TiW4N5 (P-6m2)

This crystal was built from NbW4N5 (P-6m2; itself made from WN by substitution) by replacing Nb by Ti.

Method
PBEsol: plane-wave DFT (GPAW), gave the structure
PET-OMAD-S: machine-learned potential, relaxed for itself
PBE: plane-wave DFT (VASP), relaxed for itself

Computing times, on virtual CPUs of a shared server
Method | k-points | One run
PBEsol (GPAW) | 13×13×2 | 1.8 min on 6 CPUs
PBE (VASP) | 13×13×2 | not given
LAK (VASP) | 13×13×2 | not given
PET-OMAD-S | n/a | under 1 s on 1 CPU
One run is the wall time to compute the 10-atom cell from scratch, at fixed geometry with those k-points, plus any analysis of its bands, orbitals and charges, which differs between methods.

The density of states is a broadened average over interpolated bands, and can be 20% or more from the value at the Fermi level itself.

Structure
data_TiW4N5
_symmetry_space_group_name_H-M 'P-6m2'
_symmetry_Int_Tables_number 187
_cell_length_a 2.845
_cell_length_b 2.845
_cell_length_c 14.17
_cell_angle_alpha 90
_cell_angle_beta 90
_cell_angle_gamma 120
loop_
_atom_site_label
_atom_site_fract_x
_atom_site_fract_y
_atom_site_fract_z
N1 0.6667 0.3333 0
N2 0.6667 0.3333 0.2048
N3 0.6667 0.3333 0.4001
Ti1 0 0 0.5
W1 0 0 0.1014
W2 0 0 0.3036

Properties
Property | Method and value
Formation energy (eV/atom) | PBEsol gives −0.649, PET-OMAD-S gives −0.662, PBE gives −0.450
Volume per atom (Å³) | PBEsol gives 9.93, PET-OMAD-S gives 9.96, PBE gives 10.24
Bulk modulus (GPa) | PET-OMAD-S gives 336
Density of states at E_F (states/eV per atom) | PBEsol gives 0.38, PBE gives 0.40

It has no band gap in PBEsol, and the states at the Fermi level are mainly W d. Local-orbital PBEsol in the program SIESTA disagrees on the formation energy, giving −0.890 eV/atom.

Stability
At 0 K, PET-OMAD-S finds no imaginary vibration in a supercell of 40 atoms.